Relaxed structures: BiSbTe3

In BiSbTe3, a fraction x of the Te atoms was replaced by S. Every composition used one cell of 10 atoms with 6 of these sites, and the atoms and the lattice relaxed.

BiSbTe2S (Cm), relaxed in PBE+D3(BJ) (VASP):
{"group": "Cm", "cell": {"a": 20.138, "b": 4.197, "c": 7.203, "beta": 96.62}, "sites": [["Bi", "2a", 0.0919, 0, 0.6872], ["Bi", "2a", 0.1007, 0.5, 0.1959], ["S", "2a", 0.0022, 0.5, 0.4986], ["S", "2a", 0.1617, 0.5, 0.8778], ["Sb", "2a", 0.4052, 0, 0.7927], ["Sb", "2a", 0.4091, 0.5, 0.3209], ["Te", "2a", 0.1923, 0, 0.3955], ["Te", "2a", 0.3143, 0.5, 0.6157], ["Te", "2a", 0.3247, 0, 0.1118], ["Te", "2a", 0.4979, 0.5, 0.0038]]}

Bi2Sb2Te3S3 (Cm), relaxed in PBE+D3(BJ) (VASP):
{"group": "Cm", "cell": {"a": 19.795, "b": 4.137, "c": 7.09, "beta": 99.31}, "sites": [["Bi", "2a", 0.0978, 0.5, 0.1891], ["Bi", "2a", 0.0991, 0, 0.7243], ["S", "2a", 0.1761, 0.5, 0.9072], ["S", "2a", 0.3376, 0.5, 0.6018], ["S", "2a", 0.4941, 0.5, 0.9947], ["Sb", "2a", 0.3931, 0.5, 0.2924], ["Sb", "2a", 0.4085, 0, 0.8015], ["Te", "2a", 0.1896, 0, 0.413], ["Te", "2a", 0.3046, 0, 0.0805], ["Te", "2a", 0.4995, 0, 0.4955]]}

BiSbS3 (Cm), relaxed in PBE+D3(BJ) (VASP):
{"group": "Cm", "cell": {"a": 6.835, "b": 3.945, "c": 9.381, "beta": 104.06}, "sites": [["Bi", "2a", 0.4, 0, 0.1996], ["S", "2a", 0.2151, 0, 0.6451], ["S", "2a", 0.2877, 0.5, 0.3634], ["S", "2a", 0.4976, 0.5, 0.9931], ["Sb", "2a", 0.0995, 0.5, 0.7988]]}
